Hexagonal MgAl2B6 from first principles

The starting structure is a calculated one from the Alexandria database (agm005608217).

How was it computed?
We optimised the atoms and lattice with plane-wave r2SCAN in our DFT code, keeping the symmetry. For comparison we relaxed it with the hybrid HSE06 (our DFT code) and PBEsol (our DFT code).

Computing times, on virtual CPUs of a shared AMD EPYC server
Method | k-points | One run
r2SCAN (our DFT code) | 7×7×10 | 17 s on 1 CPU
PBEsol (our DFT code) | 7×7×10 | 15 s on 1 CPU
rSCAN (VASP) | 7×7×10 | not given
TM (VASP) | 7×7×10 | not given
HSE06 (our DFT code) | 7×7×10 | 46 s on 2 CPUs
HSE12s+SOC (our DFT code) | 7×7×10 | 89 s on 8 CPUs
RPA@r2SCAN (VASP) | n/a | not given
One run is the wall time to compute the 9-atom cell from scratch, at fixed geometry with those k-points, plus any analysis of its bands, orbitals and charges, which differs between methods. The RPA's time for a cell covers about twenty starts of its program, on the primitive cell and several k-meshes, which count as one run.

The resistivity is only the part that phonons cause in a perfect, ordered crystal, by the Boltzmann equation with harmonic phonons and no thermal expansion. In tests, half of 74 compounds measured 1.1 to 2 times r2SCAN's value, or 1.2 to 2.1 times PBEsol's, in part from their defects. A quarter measured more, carbides often several times as much, and a few about a third less than was computed. The mean over directions is the inverse of the mean conductivity, and is near a polycrystal's value. HSE06 tends to make a metal's bands too wide and its moments too large, so a GGA is often nearer to measurement.

Where are the atoms?
The crystal is hexagonal (P6/mmm). Its primitive cell in fractional coordinates:
a, b, c = 5.237, 5.237, 3.292 Å; α, β, γ = 90°, 90°, 120°
B 0.3354 0 0.5
B 0.6646 0 0.5
B 0.3354 0.3354 0.5
B 0.6646 0.6646 0.5
B 0 0.3354 0.5
B 0 0.6646 0.5
Mg 0 0 0
Al 0.3333 0.6667 0
Al 0.6667 0.3333 0

What is known of its stability?
At 0 K, r2SCAN finds no imaginary vibration in a supercell of 144 atoms. The RPA's numerical error is about 5 meV per atom in a crystal with a clear gap and 15 in one without, or at times three times that, so it doesn't resolve smaller differences. In RPA@r2SCAN (VASP), at the r2SCAN geometry, this crystal's formation energy from the elements is −0.137 eV/atom.

What does the calculation predict?
Property | Method and value
Formation energy (eV/atom) | r2SCAN gives −0.133, HSE06 gives −0.124, PBEsol gives −0.130
Volume per atom (Å³) | r2SCAN gives 8.69, HSE06 gives 8.68, PBEsol gives 8.68
Resistivity from phonons at 300 K (mean over directions), in μΩ cm | r2SCAN gives 2.82, PBEsol gives 2.69
Bulk modulus (GPa) | HSE06 gives 190, PBEsol gives 182

It has no band gap in r2SCAN, and the states at the Fermi level are mainly B p. It has none in HSE06 or HSE12s+SOC either.